Relaxed structures from a DFT study of B on F's site in CaF2 (Fm-3m)

They can include metastable forms and reference structures, such as a clean host or a free molecule. Learned potentials proposed many of the starting structures, and made any amorphous part.

A periodic cell (BCa20F39, charge -3, atomic moments summing to 0.6 μB), relaxed in r2SCAN:
60
Lattice="-2.7192 5.4383 8.1575 8.1575 5.4383 2.7192 -8.1575 5.4383 -2.7192" pbc="T T T"
F -4.091 6.783 -1.344
B -7.632 6.666 -1.238
Ca -2.568 2.638 0.018
Ca -5.638 5.523 -0.006
Ca -2.761 8.143 0.001
Ca 0.017 5.392 0.085
F -1.198 9.233 1.241
F -4.128 6.843 1.347
F 3.988 4.024 1.392
F -4.116 4.119 1.37
F -1.394 6.718 1.36
F 1.348 6.766 1.376
F 3.997 6.863 1.384
F -1.427 4.106 1.472
F 1.413 4.271 1.526
F 1.615 9.256 1.53
F -3.986 9.502 1.486
F -6.795 6.951 1.667
Ca -2.209 10.983 2.399
Ca -2.774 5.475 2.695
Ca 0.089 8.159 2.728
Ca 2.913 5.499 2.842
F 5.673 5.67 2.836
Ca -5.369 8.243 2.814
Ca 0.042 2.917 2.907
F -1.297 6.847 4.013
F -4.013 6.866 3.993
F -1.338 9.565 4.035
F 1.45 6.846 4.119
F -9.516 9.474 4.096
F -6.816 9.567 4.11
F -1.431 12.326 4.141
F -1.42 4.204 4.201
F 1.482 4.223 4.202
F 1.334 9.531 4.198
F -4.088 9.595 4.169
F -4.179 12.351 4.219
F 4.17 6.947 4.306
Ca -2.681 8.255 5.381
Ca 0.002 10.919 5.448
Ca 0.03 5.502 5.464
Ca 2.716 8.23 5.528
Ca -5.437 10.914 5.489
Ca -2.734 13.569 5.461
F -4.108 6.917 6.478
F -1.392 6.794 6.587
F 1.298 6.839 6.843
F -6.657 9.49 6.799
F -1.343 9.549 6.802
F -4.02 9.555 6.845
F 1.34 9.584 6.842
F 4.07 9.608 6.806
F -1.339 12.232 6.83
F -4.045 12.2 6.877
F 1.413 12.275 6.917
Ca 0.032 13.616 8.177
Ca -0.308 8.033 8.316
Ca 2.624 10.855 8.253
F 3.968 9.352 9.353
Ca 5.254 10.853 10.596

A periodic cell (BCa20F39, charge -4), relaxed in r2SCAN:
60
Lattice="-2.7192 5.4383 8.1575 8.1575 5.4383 2.7192 -8.1575 5.4383 -2.7192" pbc="T T T"
B -7.337 6.154 -1.006
Ca -5.268 5.302 -0.058
Ca -2.706 2.621 -0.039
Ca -0.039 5.392 0.003
Ca -2.84 8.165 0.007
F -1.744 6.442 0.999
F 1.045 6.907 1.308
F -1.355 3.914 1.385
F 3.934 4.025 1.409
F -3.908 4.074 1.449
F 1.348 4.25 1.419
F -4.315 6.826 1.382
F -4.152 9.536 1.381
F -1.492 8.968 1.55
F -7.589 7.656 2.214
Ca -2.403 10.843 2.424
F 2.544 8.454 2.478
Ca -2.714 5.506 2.708
Ca -5.493 8.26 2.736
Ca 0.051 2.749 2.812
Ca 2.744 5.63 2.768
F 5.74 5.638 2.837
Ca 0.307 8.59 2.784
F -1.247 6.941 3.856
F -3.962 6.975 3.93
F -1.646 12.316 3.945
F -9.525 9.497 4.01
F -4 9.683 4.005
F -1.411 4.231 4.102
F 1.424 4.357 4.059
F -6.785 9.608 4.083
F 1.357 6.953 4.205
F -1.255 9.65 4.168
F -4.22 12.434 4.153
F 4.118 6.882 4.262
F 1.546 9.819 4.409
Ca -2.662 8.277 5.3
Ca 0.015 5.508 5.408
Ca -5.371 10.955 5.385
Ca -2.689 13.589 5.396
Ca 2.731 8.265 5.501
Ca 0.032 11.025 5.505
F -1.421 6.834 6.526
F -4.111 6.954 6.466
F -6.519 9.512 6.67
F -3.998 9.529 6.741
F -3.951 12.187 6.702
F 1.28 6.838 6.836
F -1.341 9.535 6.821
F 4.066 9.689 6.838
F -6.668 12.21 6.782
F 1.318 9.53 6.929
F -1.319 12.262 6.859
F 1.532 12.237 6.972
Ca -2.86 5.491 7.804
Ca 2.626 10.8 8.31
Ca -0.024 13.723 8.264
Ca -0.263 7.936 8.361
F 4.008 9.312 9.415
F 1.267 12.216 9.45

A periodic cell (BCa20F39, charge -2, atomic moments summing to 1 μB), relaxed in r2SCAN:
60
Lattice="-2.7192 5.4383 8.1575 8.1575 5.4383 2.7192 -8.1575 5.4383 -2.7192" pbc="T T T"
F -4.022 4.075 -1.339
B -7.254 6.794 -1.318
Ca -2.654 2.646 0.01
Ca 0.011 5.41 0.048
Ca -5.505 5.496 -0.046
Ca -2.74 8.16 0.021
F -1.375 6.708 1.348
F -1.408 4.026 1.443
F -4.085 4.096 1.367
F 4.044 4.086 1.391
F -4.1 6.822 1.361
F 1.363 6.806 1.38
F 4.035 6.85 1.379
F -1.314 9.297 1.405
F 1.415 9.365 1.405
F -4.078 9.499 1.425
F 1.378 4.279 1.47
F -6.815 6.891 1.603
Ca -2.609 10.902 2.613
Ca -2.758 5.452 2.705
Ca 0.048 8.151 2.749
Ca 2.81 5.498 2.791
Ca -5.409 8.191 2.784
Ca 0.052 2.902 2.904
F 5.806 5.836 3.098
F -4.074 6.816 4.03
F -1.367 6.843 4.017
F 1.349 6.842 4.127
F -9.518 9.491 4.076
F -6.789 9.547 4.124
F -4.038 9.572 4.087
F -1.334 9.576 4.087
F 1.353 9.555 4.133
F -4.083 12.259 4.121
F -1.404 12.319 4.068
F -1.407 4.195 4.175
F 1.433 4.203 4.203
F 3.989 6.915 4.231
Ca -2.683 8.213 5.407
Ca -2.726 13.581 5.44
Ca 0.01 5.495 5.496
Ca 2.689 8.226 5.502
Ca -5.41 10.89 5.467
Ca -0.004 10.914 5.457
F -1.346 6.845 6.63
F -4.043 6.867 6.58
F 1.369 6.831 6.841
F -4.058 9.528 6.828
F -1.355 9.554 6.817
F 1.338 9.574 6.836
F 4.065 9.552 6.81
F -6.669 12.241 6.805
F -4.014 12.214 6.829
F -1.342 12.247 6.812
F 1.375 12.268 6.897
Ca 2.684 10.891 8.212
Ca 0.005 13.625 8.184
Ca -0.107 8.109 8.263
F 4.005 9.403 9.42
Ca 5.296 10.788 10.77

A periodic cell (BCa39F77, charge -4), relaxed in r2SCAN:
117
Lattice="-8.1575 5.4383 8.1575 -8.1575 -8.1575 5.4383 8.1575 5.4383 8.1575" pbc="T T T"
B 0.754 0.734 1.929
Ca -2.43 -0.082 2.432
F -4.017 -4.012 4.018
F -1.341 -1.37 4.043
F -4.039 -1.274 4.026
F -1.742 1.397 3.987
F -4.289 1.529 4.219
F 0.275 2.512 5.144
Ca -0.059 0.247 5.167
Ca -2.701 -2.711 5.349
Ca -5.42 0.027 5.405
Ca 2.596 2.735 5.367
Ca -2.751 2.752 5.446
Ca -5.732 -5.734 5.715
F -4.044 -1.346 6.729
F -1.321 -1.337 6.703
F -6.779 1.355 6.742
F 4.01 4.038 6.714
F -4.096 -4.084 6.756
F -6.829 -3.98 6.818
F -6.787 -1.332 6.753
F 1.454 1.234 6.826
F -1.416 1.361 6.805
F -6.834 4 6.788
F -4.102 4.101 6.773
F -1.369 4.128 6.81
F -4.098 1.375 6.852
F 1.414 4.176 6.866
Ca 0.047 2.713 8.03
Ca -5.393 -2.671 8.087
Ca -8.188 -0.006 8.118
Ca -2.686 -0.02 8.1
Ca -8.187 -5.309 8.306
Ca -5.428 2.769 8.258
F -9.713 1.153 9.323
F -1.348 -1.363 9.408
F -6.985 1.398 9.399
F -9.403 3.689 9.403
F -3.828 4.086 9.383
F -4.054 -4.076 9.475
F -6.675 -3.832 9.484
F -9.483 -1.403 9.503
F -4.068 -1.357 9.462
F -6.769 -1.251 9.475
F -4.008 1.279 9.461
F -1.335 1.368 9.474
F 1.357 1.395 9.489
F 4.076 3.985 9.516
F -1.255 4.061 9.473
F 1.419 4.082 9.509
F -9.643 -3.959 9.559
F -5.584 2.955 10.633
Ca 0.039 0.051 10.821
Ca -5.491 0.152 10.834
Ca -2.733 2.69 10.842
Ca 0.029 5.411 10.809
Ca -8.122 -2.735 10.867
Ca -2.766 -2.708 10.876
Ca -10.886 0.032 10.868
Ca 2.745 2.707 10.895
Ca -7.864 3.048 10.909
Ca -5.279 5.268 10.888
F -1.374 -1.237 11.969
F -4.179 -1.297 12.131
F -9.509 -1.332 12.196
F -6.811 -1.314 12.197
F 1.378 1.331 12.249
F -9.465 1.38 12.165
F -1.343 1.389 12.208
F -1.286 4.089 12.196
F 1.388 4.066 12.221
F -1.386 6.789 12.157
F 1.283 6.777 12.169
F -12.273 -1.337 12.257
F -4.009 1.3 12.261
F -6.804 1.374 12.308
F -3.881 4.02 12.337
F -4.096 6.786 12.28
F -6.674 4.218 12.577
Ca -0.189 -2.765 13.413
Ca -10.844 -2.663 13.542
Ca -8.151 0.015 13.548
Ca 0.007 8.126 13.529
Ca -5.291 -2.694 13.614
Ca -2.673 -0.131 13.567
Ca -5.382 2.704 13.587
Ca 0.007 2.684 13.575
Ca -2.687 5.45 13.585
F -2.496 -2.496 13.738
F -1.433 9.383 14.734
F -6.765 -1.371 14.902
F -9.465 -1.347 14.92
F -9.538 1.361 14.893
F -1.35 4.043 14.919
F -4.062 6.777 14.925
F -1.32 6.761 14.854
F -12.123 -1.39 14.975
F -6.822 1.315 14.959
F -1.429 1.335 14.951
F -4.088 1.364 14.953
F -4.029 4.094 14.977
F -4.094 -1.277 15.104
F -6.695 3.962 15.081
Ca -2.749 8.136 16.248
Ca -10.908 0.014 16.282
Ca -5.459 0.028 16.328
Ca -8.163 2.741 16.252
Ca -2.737 2.726 16.308
Ca -5.419 5.402 16.313
F -9.514 1.365 17.58
F -6.826 1.382 17.673
F -4.138 1.431 17.655
F -6.792 4.087 17.683
F -4.066 4.077 17.697
F -4.152 6.779 17.654
Ca -5.46 2.73 19.067
F -6.859 4.048 20.293

A periodic cell (BCa39F77, charge -2, atomic moments summing to 1 μB), relaxed in r2SCAN:
117
Lattice="-8.1575 5.4383 8.1575 -8.1575 -8.1575 5.4383 8.1575 5.4383 8.1575" pbc="T T T"
Ca -2.604 -0.009 2.577
F -4.063 -4.079 4.072
F -1.353 -1.366 4.067
F -4.058 -1.346 4.073
F -4.083 1.368 4.101
F -1.415 1.415 4.081
F 1.365 1.415 4.277
Ca -2.727 -2.72 5.415
Ca -5.416 0.001 5.423
Ca -0.004 0.01 5.397
Ca -5.547 -5.513 5.502
Ca -2.734 2.716 5.451
Ca 2.742 2.728 5.476
F -6.799 4.019 6.732
B -7.313 -6.806 6.798
F -4.075 -4.061 6.801
F -1.36 -1.353 6.758
F -6.786 -1.296 6.801
F -4.062 -1.349 6.79
F -4.068 1.348 6.806
F -6.792 1.358 6.779
F -1.346 1.372 6.795
F -4.075 4.067 6.793
F -1.354 4.079 6.844
F 4.055 4.066 6.804
F -6.799 -3.887 6.868
F 1.36 1.367 6.872
F 1.37 4.101 6.859
Ca -2.699 0.006 8.146
Ca -5.408 -2.69 8.168
Ca -8.158 -0.016 8.158
Ca -5.436 2.71 8.153
Ca 0.018 2.736 8.175
Ca -2.736 5.436 8.178
Ca 2.822 5.463 8.204
Ca -8.132 -5.265 8.343
F -1.355 -1.356 9.423
F -4.06 -4.068 9.524
F -9.513 -1.371 9.534
F -6.795 -1.361 9.536
F -4.06 -1.339 9.507
F -9.523 1.271 9.52
F -6.787 1.279 9.508
F -4.063 1.356 9.515
F -1.353 1.376 9.509
F 1.384 1.381 9.528
F -9.467 3.837 9.55
F -6.755 3.878 9.516
F -4.054 4.062 9.516
F -1.346 4.079 9.54
F 1.369 4.091 9.546
F -9.57 -3.987 9.635
F -6.735 -3.983 9.639
F 4.041 4.014 9.564
Ca 0.038 0.02 10.847
Ca -5.549 5.492 10.806
Ca -8.145 -2.682 10.944
Ca -2.723 -2.72 10.893
Ca -10.887 -0.013 10.891
Ca -5.426 0.004 10.877
Ca -8.116 2.681 10.889
Ca -2.725 2.718 10.895
Ca 2.728 2.71 10.914
Ca 0.011 5.429 10.877
F -1.319 -1.315 11.996
F -12.22 -1.382 12.233
F -4.122 -1.335 12.185
F -9.504 1.342 12.245
F -4.052 1.337 12.242
F -1.354 1.371 12.242
F 1.357 1.384 12.248
F -4.061 4.064 12.248
F -1.348 4.082 12.246
F -1.365 6.783 12.22
F 1.365 6.786 12.223
F -9.514 -1.353 12.263
F -6.787 -1.349 12.27
F -6.771 1.339 12.253
F -6.789 4.059 12.254
F 1.362 4.079 12.254
F -4.074 6.802 12.251
Ca 0.002 8.114 13.55
Ca -2.61 -0.141 13.591
Ca -8.146 -0.005 13.613
Ca -5.408 2.713 13.585
Ca -0.009 2.69 13.622
Ca -2.728 5.431 13.583
F -2.408 -2.428 13.886
F -1.427 9.356 14.8
F -9.52 1.359 14.931
F -6.802 1.369 14.949
F -6.792 4.084 14.919
F -12.144 -1.36 14.958
F -9.485 -1.361 14.965
F -6.801 -1.355 14.966
F -1.413 1.347 15.026
F -4.08 1.384 14.953
F -4.079 4.092 14.963
F -1.365 4.054 14.962
F -1.353 6.744 14.951
F -4.068 6.786 14.963
F -4.147 -1.256 15.063
Ca -0.157 10.732 16.17
Ca -10.898 0.003 16.307
Ca -5.442 0.03 16.331
Ca -8.165 2.731 16.282
Ca -2.737 2.722 16.321
Ca -5.439 5.44 16.308
Ca -2.727 8.161 16.326
F -9.507 1.361 17.621
F -6.793 4.08 17.583
F -6.815 1.367 17.653
F -4.088 1.362 17.678
F -4.082 4.077 17.672
F -4.081 6.776 17.679
Ca -5.442 2.715 19.031
F -6.763 4.083 20.192

A periodic cell (BCa39F77, atomic moments summing to 1.1 μB), relaxed in r2SCAN:
117
Lattice="-8.1575 5.4383 8.1575 -8.1575 -8.1575 5.4383 8.1575 5.4383 8.1575" pbc="T T T"
Ca 0.016 0.021 0.086
F -1.344 -1.339 1.382
Ca -2.724 0.026 2.711
F 1.361 1.362 3.572
F -4.082 -4.074 4.09
F -4.071 -1.35 4.077
F -1.36 -1.352 4.068
F -4.068 1.374 4.077
F -1.335 1.428 4.098
Ca -2.731 -2.73 5.436
Ca -5.437 0.002 5.427
Ca -0.038 -0.035 5.403
Ca 2.755 2.755 5.404
Ca -5.452 -5.453 5.518
Ca -2.744 2.729 5.452
F 1.36 1.362 6.612
F -4.09 -4.095 6.814
F -6.878 -3.923 6.775
F -4.083 -1.375 6.791
F -1.36 -1.368 6.782
F -6.802 -1.296 6.788
F -4.063 1.334 6.786
F -1.352 1.339 6.79
F -6.796 1.375 6.786
F -6.798 4.087 6.817
F -4.072 4.073 6.79
F -1.331 4.06 6.784
F 1.376 4.077 6.787
F 4.076 4.077 6.786
B -6.794 -6.792 7.415
Ca -8.415 -5.178 8.117
Ca -5.459 -2.725 8.143
Ca -5.421 2.67 8.133
Ca 0.014 2.711 8.131
Ca -8.163 0.011 8.16
Ca -2.713 -0.027 8.155
Ca 2.72 5.439 8.163
F -6.864 -4.109 9.532
F -4.084 -4.091 9.505
F -6.808 -1.395 9.509
F -4.083 -1.391 9.509
F -1.358 -1.368 9.519
F -9.536 -1.314 9.516
F -6.794 1.296 9.518
F -4.06 1.305 9.51
F -1.324 1.328 9.497
F -9.516 1.389 9.524
F 1.367 1.361 9.457
F -6.713 3.917 9.519
F -3.949 3.948 9.459
F -1.305 4.06 9.501
F 1.377 4.071 9.505
F 4.093 4.092 9.515
F -9.637 -3.957 9.564
Ca -5.181 5.181 10.849
Ca -8.164 -2.691 10.883
Ca -2.707 -2.719 10.886
Ca -10.889 0.018 10.889
Ca -5.442 -0.02 10.864
Ca 0.017 -0.015 10.897
Ca -2.644 2.646 10.86
Ca -8.138 2.719 10.877
Ca 2.729 2.719 10.874
Ca 0.017 5.45 10.862
F -9.51 -1.35 12.228
F -6.804 -1.357 12.239
F -4.092 -1.376 12.224
F -1.362 -1.357 12.244
F -4.097 1.337 12.213
F -1.341 1.346 12.226
F -9.516 1.369 12.243
F -6.795 1.366 12.238
F 1.366 1.368 12.217
F -1.337 4.096 12.208
F 1.376 4.092 12.215
F -1.364 6.8 12.24
F 1.357 6.808 12.242
F -12.234 -1.356 12.25
F -3.96 3.96 12.294
F -6.74 4.108 12.261
F -4.105 6.733 12.26
Ca -10.827 -2.737 13.564
Ca -8.158 0.013 13.6
Ca -2.775 0.015 13.565
Ca -5.448 2.701 13.609
Ca -0.006 2.771 13.559
Ca -2.693 5.446 13.612
Ca -0.004 8.177 13.607
F -9.464 -1.364 14.947
F -6.798 -1.351 14.948
F -1.516 -1.27 14.948
F -1.494 1.494 14.891
F -12.076 -1.451 14.952
F -4.137 -1.344 14.956
F -9.533 1.357 14.961
F -6.819 1.369 14.967
F -4.126 1.377 14.966
F -6.821 4.089 14.965
F -4.113 4.114 14.955
F -1.369 4.12 14.959
F -4.083 6.819 14.958
F -1.362 6.82 14.964
F -1.358 9.528 14.973
Ca -10.874 -0.024 16.31
Ca -5.459 0.007 16.326
Ca -8.17 2.717 16.325
Ca -2.796 2.797 16.322
Ca -5.451 5.455 16.3
Ca -2.714 8.178 16.324
F -9.532 1.357 17.68
F -6.817 1.374 17.688
F -4.123 1.378 17.677
F -6.803 4.084 17.693
F -4.114 4.115 17.685
F -4.08 6.81 17.671
Ca -5.45 2.731 19.069
F -6.8 4.084 20.458

A periodic cell (BCa39F77, charge +2), relaxed in r2SCAN:
117
Lattice="-8.1575 5.4383 8.1575 -8.1575 -8.1575 5.4383 8.1575 5.4383 8.1575" pbc="T T T"
F -1.401 -1.383 1.298
Ca -2.765 -0.075 2.786
F -1.335 1.395 3.924
F -4.066 1.342 4.047
F -4.045 -4.035 4.097
F -4.089 -1.377 4.089
F -1.355 -1.332 4.086
F 1.394 1.435 4.158
F -6.936 -6.919 5.009
Ca -5.446 -0.011 5.417
Ca 0.025 0.034 5.425
Ca -2.672 2.724 5.381
Ca -5.293 -5.28 5.543
Ca -2.69 -2.686 5.472
Ca 2.728 2.768 5.493
B -7.057 -7.029 6.536
F -8.571 -6.912 6.655
F -4.047 1.38 6.733
F -1.34 1.387 6.722
F -6.85 4.059 6.75
F -6.757 -3.972 6.82
F -6.81 -1.311 6.797
F -4.066 -1.313 6.784
F -1.328 -1.323 6.793
F -6.78 1.38 6.769
F 1.359 1.372 6.827
F -4.056 4.084 6.756
F -1.375 4.109 6.79
F 1.344 4.122 6.812
F 4.046 4.115 6.822
F -4.008 -3.991 6.862
Ca -2.71 0.035 8.111
Ca -5.353 2.695 8.051
Ca -0.008 2.761 8.128
Ca -5.43 -2.622 8.167
Ca -8.171 0.035 8.153
Ca -8.039 -5.256 8.292
F -6.929 5.056 9.385
F -4.092 -4.052 9.507
F -9.485 -4.009 9.543
F -9.53 -1.324 9.517
F -4.095 -1.283 9.493
F -1.377 -1.325 9.49
F -6.813 -1.222 9.518
F -9.554 1.375 9.539
F -4.093 1.395 9.466
F -1.398 1.413 9.473
F 1.313 1.353 9.506
F -6.829 1.675 9.48
F -4.229 4.124 9.517
F -1.418 4.104 9.495
F 1.357 4.071 9.508
F 4.063 4.052 9.536
F -6.75 -3.938 9.589
Ca -2.822 -2.69 10.771
Ca -0.097 0.092 10.808
Ca -2.758 2.777 10.843
Ca 0.014 5.406 10.843
Ca -8.168 -2.636 10.921
Ca -10.911 -0.01 10.889
Ca -5.469 0.077 10.858
Ca -8.242 2.699 10.95
Ca 2.689 2.69 10.883
Ca -5.288 5.587 11.021
F -6.784 4.127 12.123
F -1.397 -1.406 12.189
F -12.393 -1.345 12.235
F -6.802 -1.31 12.244
F -4.097 -1.299 12.197
F 1.359 1.209 12.238
F -6.83 1.402 12.23
F -4.109 1.423 12.193
F -1.382 1.385 12.193
F 1.356 4.015 12.233
F -1.353 4.067 12.224
F -1.334 6.763 12.211
F 1.383 6.758 12.183
F -9.574 -1.328 12.255
F -9.529 1.366 12.257
F -4.055 4.121 12.266
F -3.998 6.885 12.32
Ca -2.765 0.099 13.489
Ca 0.011 8.059 13.485
Ca -10.895 -2.688 13.593
Ca -5.423 -2.705 13.584
Ca -8.146 0.009 13.62
Ca 0.005 2.705 13.592
Ca -5.449 2.752 13.591
Ca -2.69 5.424 13.622
F -1.607 9.267 14.705
F -6.704 -1.357 14.942
F -3.803 -1.376 14.91
F -4.071 1.363 14.905
F -9.465 -1.352 14.958
F -12.137 -1.299 14.987
F -1.35 1.22 14.952
F -9.478 1.39 14.953
F -6.771 1.376 14.955
F -1.344 4.024 14.952
F -6.798 4.096 14.971
F -4.083 4.075 14.969
F -1.354 6.748 14.971
F -4.116 6.764 14.978
Ca -0.394 10.489 15.914
Ca -10.806 0.043 16.337
Ca -5.391 -0.015 16.274
Ca -8.143 2.729 16.316
Ca -2.698 2.718 16.293
Ca -5.463 5.417 16.339
Ca -2.834 8.056 16.319
F -6.754 1.324 17.644
F -4.036 1.329 17.628
F -9.47 1.401 17.645
F -4.087 4.036 17.664
F -4.135 6.751 17.7
F -6.827 4.055 17.912
Ca -5.36 2.634 18.965

A periodic cell (BCa39F77, charge +4), relaxed in r2SCAN:
117
Lattice="-8.1575 5.4383 8.1575 -8.1575 -8.1575 5.4383 8.1575 5.4383 8.1575" pbc="T T T"
F -1.386 -1.174 1.35
Ca -2.849 -0.119 2.816
F 1.466 1.579 3.203
F -4.017 -3.987 3.902
F -1.362 1.365 4.014
F -4.159 -1.414 4.111
F -1.426 -1.38 4.112
F -4.11 1.31 4.108
Ca -5.304 -5.291 5.004
Ca -5.501 -0.083 5.438
Ca -2.747 -2.755 5.461
Ca -2.858 2.674 5.507
Ca 2.777 2.811 5.479
Ca -0.163 -0.114 5.559
F 1.304 1.378 6.498
F -4.18 -4.293 6.729
F -6.777 3.955 6.744
F -8.007 -6.772 6.841
F -6.849 -1.697 6.784
F -4.114 -1.438 6.825
F -6.826 1.234 6.787
F -4.145 1.288 6.814
F -1.436 1.327 6.778
F -4.106 4.049 6.812
F -1.314 4.012 6.751
F 1.387 4.116 6.76
F 4.074 4.119 6.812
F -1.441 -1.414 6.871
F -6.705 -4.955 6.983
B -6.741 -6.335 7.257
Ca -2.607 5.317 8.028
Ca -8.183 -0.014 8.145
Ca -5.463 2.652 8.14
Ca 0.009 2.695 8.1
Ca -5.384 -2.667 8.242
Ca -2.759 -0.014 8.196
Ca -8.597 -5.062 8.522
F -6.891 -4.065 9.503
F -4.099 -4.068 9.517
F -9.52 -1.304 9.481
F -6.798 -1.346 9.504
F -1.357 1.335 9.488
F -9.526 1.443 9.5
F -6.845 1.402 9.514
F -4.103 1.395 9.515
F 1.326 1.353 9.468
F -1.331 4.045 9.453
F 1.333 4.101 9.453
F 4.047 4.095 9.517
F -6.791 4.152 9.531
F -4.014 4.163 9.498
F -1.387 -1.362 9.601
F -4.101 -1.34 9.556
F -9.783 -3.845 9.715
Ca -10.828 0.031 10.802
Ca -2.683 2.686 10.811
Ca 2.655 2.774 10.782
Ca -0.042 5.452 10.816
Ca -2.737 -2.687 10.918
Ca -8.143 -2.61 10.939
Ca -0.041 -0.015 10.867
Ca -5.498 0.054 10.881
Ca -8.207 2.739 10.881
Ca -5.303 5.022 11.046
F -4.18 6.745 12.042
F -9.509 -1.347 12.225
F -4.116 -1.32 12.227
F -9.538 1.363 12.242
F -6.85 1.441 12.248
F -4.142 1.388 12.201
F -1.402 1.354 12.199
F -1.417 4.121 12.16
F 1.281 4.08 12.186
F -1.41 6.794 12.219
F 1.335 6.752 12.215
F -12.165 -1.387 12.304
F -6.811 -1.296 12.256
F 1.301 1.409 12.264
F -6.865 4.183 12.326
F -1.38 -1.389 12.446
F -4.009 3.933 12.352
Ca -2.844 0.097 13.489
Ca -0.151 2.81 13.463
Ca -5.44 -2.671 13.598
Ca -8.193 0.035 13.606
Ca -2.739 5.452 13.609
Ca -0.015 8.065 13.554
Ca -5.505 2.685 13.678
F -13.834 -1.529 14.788
F -9.794 -1.371 14.938
F -6.826 -1.346 14.941
F -1.353 1.295 14.946
F -1.421 4.044 14.92
F -4.117 6.841 14.879
F -1.405 9.424 14.887
F -3.848 -1.335 14.983
F -6.837 1.346 14.988
F -9.563 1.353 14.983
F -4.089 1.379 14.962
F -6.871 4.091 15.009
F -4.158 4.13 14.976
F -1.39 6.757 14.963
Ca -0.013 10.623 16.089
Ca -5.465 -0.024 16.327
Ca -2.859 2.831 16.326
Ca -5.482 5.46 16.3
Ca -2.759 8.155 16.304
Ca -10.825 0.075 16.399
Ca -8.171 2.703 16.378
F -4.116 6.808 17.605
F -6.827 1.328 17.689
F -4.148 1.333 17.665
F -9.539 1.374 17.709
F -6.813 4.081 17.734
F -4.13 4.11 17.726
Ca -5.455 2.679 19.011
F -6.798 4.062 20.477

A periodic cell (BCa39F77, charge -3, atomic moments summing to 0.6 μB), relaxed in r2SCAN:
117
Lattice="-8.1575 5.4383 8.1575 -8.1575 -8.1575 5.4383 8.1575 5.4383 8.1575" pbc="T T T"
Ca -2.25 0.052 2.414
F -1.368 -1.4 4.032
F -4.052 -4.091 4.069
F -4.095 -1.371 4.148
F -4.146 1.443 4.188
F -1.447 1.426 4.158
F 1.382 1.432 4.33
Ca -2.746 -2.738 5.41
Ca -5.401 -0.005 5.427
Ca -0.02 0.014 5.379
Ca -2.737 2.722 5.478
Ca 2.74 2.73 5.493
Ca -5.747 -5.585 5.573
F -1.361 -1.362 6.732
F -6.775 3.993 6.738
F -4.091 -4.074 6.815
F -4.052 -1.354 6.829
F -6.781 -1.298 6.817
F -6.783 1.346 6.777
F -4.046 1.331 6.842
F -1.331 1.374 6.833
F 4.037 4.046 6.806
F -4.076 4.069 6.797
B -7.651 -6.918 6.877
F -6.783 -3.882 6.902
F 1.364 1.373 6.9
F -1.354 4.087 6.876
F 1.38 4.111 6.889
Ca -5.401 -2.688 8.185
Ca -8.163 -0.023 8.166
Ca -2.681 -0.004 8.158
Ca -5.406 2.681 8.157
Ca 0.034 2.749 8.194
Ca -2.753 5.451 8.196
Ca -8.149 -5.26 8.343
Ca 2.925 5.464 8.255
F -1.332 -1.36 9.398
F -9.347 3.769 9.404
F -4.059 -4.07 9.531
F -4.046 -1.346 9.527
F -9.537 1.246 9.534
F -6.792 1.227 9.502
F -4.05 1.335 9.534
F -1.346 1.384 9.521
F 1.395 1.396 9.545
F -3.988 4.046 9.491
F -9.508 -1.375 9.553
F -6.79 -1.377 9.552
F -6.583 3.753 9.635
F 4.128 4.003 9.614
F -1.309 4.089 9.555
F 1.423 4.101 9.562
F -9.578 -3.979 9.664
F -6.727 -3.984 9.657
Ca 0.05 0.042 10.845
Ca -5.701 5.503 10.818
Ca -2.742 -2.729 10.914
Ca -10.898 -0.012 10.919
Ca -5.416 0.004 10.896
Ca -8.096 2.681 10.887
Ca -2.73 2.729 10.905
Ca 2.772 2.723 10.94
Ca 0.027 5.424 10.878
Ca -8.135 -2.692 10.964
F -1.348 -1.285 11.922
F -4.13 -1.316 12.198
F -1.338 1.396 12.234
F -1.366 6.78 12.209
F 1.353 6.774 12.212
F -12.246 -1.394 12.252
F -9.516 -1.358 12.276
F -6.784 -1.355 12.288
F -9.484 1.328 12.253
F -6.759 1.329 12.259
F -4.038 1.348 12.256
F 1.37 1.383 12.254
F -6.806 4.034 12.322
F -4.071 4.066 12.254
F -1.347 4.089 12.255
F 1.346 4.074 12.264
F -4.08 6.815 12.256
Ca 0.016 8.097 13.537
Ca -2.488 -0.161 13.617
Ca -8.135 -0.011 13.618
Ca -5.397 2.709 13.595
Ca -0.002 2.682 13.639
Ca -2.739 5.435 13.57
F -2.485 -2.56 13.698
F -1.434 9.318 14.724
F -9.522 1.348 14.926
F -6.791 4.088 14.941
F -1.342 6.735 14.946
F -12.249 -1.374 14.972
F -9.494 -1.361 14.969
F -6.746 -1.358 14.968
F -6.796 1.356 14.955
F -4.083 1.392 14.974
F -1.422 1.434 15.044
F -4.078 4.096 14.973
F -1.368 4.079 14.965
F -4.062 6.78 14.966
F -4.007 -1.253 15.112
Ca -10.924 -0.008 16.295
Ca -5.398 0.013 16.338
Ca -8.16 2.723 16.271
Ca -2.735 2.739 16.337
Ca -5.437 5.445 16.316
Ca -2.714 8.162 16.314
F -9.508 1.355 17.59
F -6.785 4.078 17.585
F -6.801 1.357 17.65
F -4.081 1.389 17.684
F -4.08 4.09 17.687
F -4.078 6.774 17.673
Ca -5.431 2.708 19.027
F -6.782 4.043 20.166
Ca -8.319 2.616 21.476
